Ba2PtPdGa6 (R-3m)

The starting structure is a calculated one from the Alexandria database (agm004926165).

Method
Our DFT code relaxed the cell in r2SCAN, with our DFT code's soft PAW datasets, plane waves to 500 eV, Gaussian smearing of 0.1 eV. That geometry also served for optPBE-vdW (VASP). A copy was also relaxed with PBEsol (our DFT code) and the machine-learned potential MACE-MPA-0.

Computing times, on virtual CPUs of a shared AMD EPYC server
Method | k-points | One run
r2SCAN (our DFT code) | 6×6×6 | 69 s on 1 CPU
r2SCAN (VASP) | 6×6×6 | not given
PBEsol (our DFT code) | 6×6×6 | 47 s on 1 CPU
optPBE-vdW (VASP) | 6×6×6 | not given
r2SCAN+SOC (our DFT code) | 6×6×6 | 73 s on 2 CPUs
HSE06 (our DFT code) | 6×6×6 | 70 s on 8 CPUs
MACE-MPA-0 | n/a | under 1 s on 1 CPU
One run is the wall time to compute the 10-atom cell from scratch, at fixed geometry with those k-points, plus any analysis of its bands, orbitals and charges, which differs between methods.

optPBE-vdW is a nonlocal van der Waals functional whose exchange was fitted to molecular dimers. The density of states is a broadened average over interpolated bands, and can be 20% or more from the value at the Fermi level itself.

Structure
{"space_group": "R-3m (No. 166, hexagonal axes)", "abc_angstrom": [6.583, 6.583, 17.912], "angles": [90, 90, 120], "sites": [["Ga", "18h", 0.201, 0.4021, 0.0501], ["Pd", "3a", 0, 0, 0], ["Ba", "6c", 0, 0, 0.2046], ["Pt", "3b", 0, 0, 0.5]]}

Stability
At 0 K, PBEsol finds no imaginary vibration at the zone centre, though MACE-MPA-0 finds a vibration that is very soft or unstable.

Properties
Property | r2SCAN | PBEsol | MACE-MPA-0 | optPBE-vdW
Formation energy (eV/atom) | −0.622 | −0.578 | −0.546 | n/a
Volume per atom (Å³) | 22.41 | 21.98 | 23.29 | n/a
Bulk modulus (GPa) | n/a | 74 | 63 | n/a
Density of states at E_F (states/eV per atom) | 0.23 | 0.27 | n/a | 0.30
Shear modulus (GPa) | n/a | 38 | 14 | n/a
Debye temperature from elasticity (K) | n/a | 266 | 163 | n/a
Highest phonon at Γ (cm⁻¹) | n/a | 288 | 243 | n/a

It has no band gap in r2SCAN. It has none in HSE06 either.